Relaxed structures: Li4NbCu3O8

In Li4NbCu3O8, every Cu atom was replaced by Zn, Ag or Au. Each began in the structure of Li4NbCu3O8, and the atoms and the lattice relaxed within its symmetry.

Li4NbAg3O8 (C2/m), held on the lattice of Li4NbCu3O8, relaxed in PBEsol:
{"group": "C2/m", "cell": {"a": 10.745, "b": 5.688, "c": 5.709, "beta": 120.2}, "sites": [["Ag", "2b", 0, 0.5, 0], ["Ag", "4f", 0.25, 0.25, 0.5], ["Li", "2c", 0, 0, 0.5], ["Li", "2d", 0, 0.5, 0.5], ["Li", "4e", 0.25, 0.25, 0], ["Nb", "2a", 0, 0, 0], ["O", "4i", 0.215, 0, 0.714], ["O", "4i", 0.2185, 0, 0.2079], ["O", "8j", 0.0273, 0.2376, 0.7764]]}
